Computed properties of CdRu2Al3 (P4/mmm)

This crystal was modelled from MgRu2Al3 (P4/mmm) by replacing Mg by Cd.

r2SCAN: meta-GGA DFT (our DFT code), gave the structure
HSE06: hybrid DFT (our DFT code), relaxed for itself
PBEsol: plane-wave DFT (our DFT code), relaxed for itself
PET-OMAD-S: machine-learned potential, relaxed for itself

Computing times, on virtual CPUs of a shared AMD EPYC server
Method | k-points | One run
r2SCAN (our DFT code) | 12×12×4 | 32 s on 1 CPU
r2SCAN (VASP) | 12×12×4 | not given
PBEsol (our DFT code) | 12×12×4 | 22 s on 1 CPU
OFR2 (VASP) | 12×12×4 | not given
r2SCAN+rVV10 (our DFT code) | 12×12×4 | 25 s on 1 CPU
HSE06 (our DFT code) | 10×10×3 | 47 s on 2 CPUs
PET-OMAD-S | n/a | under 1 s on 1 CPU
One run is the wall time to compute the 6-atom cell from scratch, at fixed geometry with those k-points, plus any analysis of its bands, orbitals and charges, which differs between methods.

HSE06 tends to make a metal's bands too wide and its moments too large, so a GGA is often nearer to measurement. The density of states is a broadened average over interpolated bands, and can be 20% or more from the value at the Fermi level itself.

The crystal is tetragonal (P4/mmm). Its primitive cell in fractional coordinates:
a, b, c = 3.057, 3.057, 9.577 Å; α, β, γ = 90°, 90°, 90°
Cd 0 0 0
Al 0.5 0.5 0.5
Al 0.5 0.5 0.2112
Al 0.5 0.5 0.7888
Ru 0 0 0.3427
Ru 0 0 0.6573

Property | r2SCAN | HSE06 | PBEsol | PET-OMAD-S
Formation energy (eV/atom) | −0.509 | −0.619 | −0.449 | −0.465
Volume per atom (Å³) | 14.92 | 14.99 | 14.77 | 14.66
Bulk modulus (GPa) | n/a | 121 | 134 | 143
Density of states at E_F (states/eV per atom) | 0.24 | 0.20 | 0.27 | n/a
Shear modulus (GPa) | n/a | 78 | 78 | 76
Debye temperature from elasticity (K) | n/a | 438 | 436 | 432
Highest phonon at Γ (cm⁻¹) | 418 | 429 | 412 | 413

It has no band gap in r2SCAN. It has none in HSE06 either.

At 0 K, r2SCAN finds no imaginary vibration at the zone centre.